Relaxed structures: BaPtSi3

Films of BaPtSi3 with (100) faces were cut to different thicknesses. Each has the bulk's composition, and bare surfaces. Indices refer to the conventional cell of the ordered crystal (I4mm). The in-plane lattice was held at the bulk's, and all atoms relaxed.

The (100) surface of BaPtSi3 (I4mm), 4.4 Å film, relaxed in PBEsol (GPAW):
10
Lattice="10.0035 0 0 0 4.397 0 0 0 15.2028" pbc="T T F"
Ba 8.979 2.199 6.064
Si 6.259 0 6.416
Si 1.59 0 6.633
Si 4.994 2.199 6.714
Pt 2.599 2.199 6.801
Pt 7.6 0 8.402
Si 9.996 0 8.489
Si 6.591 2.199 8.57
Si 1.257 2.199 8.786
Ba 3.977 0 9.139

The (100) surface of BaPtSi3 (I4mm), 6.6 Å film, relaxed in PBEsol (GPAW):
15
Lattice="10.0035 0 0 0 4.397 0 0 0 17.4056" pbc="T T F"
Ba 8.948 2.199 6.352
Si 6.413 0 6.472
Si 5.069 2.199 6.575
Si 1.537 0 6.667
Pt 2.573 2.199 6.727
Ba 4.034 0 8.703
Pt 7.507 0 8.703
Si 9.971 0 8.703
Si 1.244 2.199 8.703
Si 6.426 2.199 8.703
Si 1.537 0 10.738
Pt 2.573 2.199 10.679
Si 5.069 2.199 10.831
Si 6.413 0 10.934
Ba 8.948 2.199 11.054

The (100) surface of BaPtSi3 (I4mm), 8.8 Å film, relaxed in PBEsol (GPAW):
20
Lattice="10.0035 0 0 0 4.397 0 0 0 19.6084" pbc="T T F"
Ba 8.955 2.199 6.32
Si 6.365 0 6.518
Si 5.047 2.199 6.575
Si 1.527 0 6.662
Pt 2.61 2.199 6.693
Si 0.024 0 8.649
Pt 7.505 0 8.684
Si 1.387 2.199 8.715
Si 6.425 2.199 8.655
Ba 3.994 0 8.801
Ba 8.995 2.199 10.807
Si 6.389 0 10.893
Pt 2.503 2.199 10.925
Si 1.424 0 10.954
Si 5.026 2.199 10.959
Pt 7.611 0 12.915
Si 6.529 2.199 12.947
Si 0.045 0 13.033
Si 1.363 2.199 13.09
Ba 3.954 0 13.288
